Relaxed structures: La2FeCoO6

A uniaxial stress strained La2FeCoO6 along [0001]. Positive strain is tensile. The atoms and the rest of the lattice relaxed, so that the only stress is the imposed one.

La2FeCoO6 (R-3), -0.75% uniaxial strain along [0001], spin-polarized, relaxed in r2SCAN (VASP):
{"group": "R-3", "cell": {"a": 5.502, "c": 13.087}, "sites": [["Co", "3a", 0, 0, 0], ["Fe", "3b", 0, 0, 0.5], ["La", "6c", 0, 0, 0.2489], ["O", "18f", 0.0058, 0.4455, 0.7491]]}

La2FeCoO6 (R-3), -0.75% uniaxial strain along [0001], spin-polarized, relaxed in PBEsol (Quantum ESPRESSO):
{"group": "R-3", "cell": {"a": 5.448, "c": 12.943}, "sites": [["Co", "3a", 0, 0, 0], ["Fe", "3b", 0, 0, 0.5], ["La", "6c", 0, 0, 0.249], ["O", "18f", 0.0058, 0.4491, 0.749]]}

La2FeCoO6 (R-3), -1.5% uniaxial strain along [0001], spin-polarized, relaxed in r2SCAN (VASP):
{"group": "R-3", "cell": {"a": 5.514, "c": 12.988}, "sites": [["Co", "3a", 0, 0, 0], ["Fe", "3b", 0, 0, 0.5], ["La", "6c", 0, 0, 0.2487], ["O", "18f", 0.0058, 0.4448, 0.7491]]}

La2FeCoO6 (R-3), -1.5% uniaxial strain along [0001], spin-polarized, relaxed in PBEsol (Quantum ESPRESSO):
{"group": "R-3", "cell": {"a": 5.461, "c": 12.845}, "sites": [["Co", "3a", 0, 0, 0], ["Fe", "3b", 0, 0, 0.5], ["La", "6c", 0, 0, 0.2488], ["O", "18f", 0.0058, 0.4482, 0.749]]}

La2FeCoO6 (R-3), -2.25% uniaxial strain along [0001], spin-polarized, relaxed in r2SCAN (VASP):
{"group": "R-3", "cell": {"a": 5.526, "c": 12.889}, "sites": [["Co", "3a", 0, 0, 0], ["Fe", "3b", 0, 0, 0.5], ["La", "6c", 0, 0, 0.2486], ["O", "18f", 0.0058, 0.4441, 0.7491]]}

La2FeCoO6 (R-3), -2.25% uniaxial strain along [0001], spin-polarized, relaxed in PBEsol (Quantum ESPRESSO):
{"group": "R-3", "cell": {"a": 5.474, "c": 12.747}, "sites": [["Co", "3a", 0, 0, 0], ["Fe", "3b", 0, 0, 0.5], ["La", "6c", 0, 0, 0.2486], ["O", "18f", 0.0057, 0.4473, 0.749]]}

La2FeCoO6 (R-3), -2.25% uniaxial strain along [0001], other dimensions held, spin-polarized, relaxed in r2SCAN (VASP):
{"group": "R-3", "cell": {"a": 5.491, "c": 12.889}, "sites": [["Co", "3a", 0, 0, 0], ["Fe", "3b", 0, 0, 0.5], ["La", "6c", 0, 0, 0.2487], ["O", "18f", 0.0058, 0.446, 0.749]]}

La2FeCoO6 (R-3), -2.25% uniaxial strain along [0001], other dimensions held, spin-polarized, relaxed in PBEsol (Quantum ESPRESSO):
{"group": "R-3", "cell": {"a": 5.435, "c": 12.747}, "sites": [["Co", "3a", 0, 0, 0], ["Fe", "3b", 0, 0, 0.5], ["La", "6c", 0, 0, 0.2489], ["O", "18f", 0.0055, 0.4495, 0.749]]}
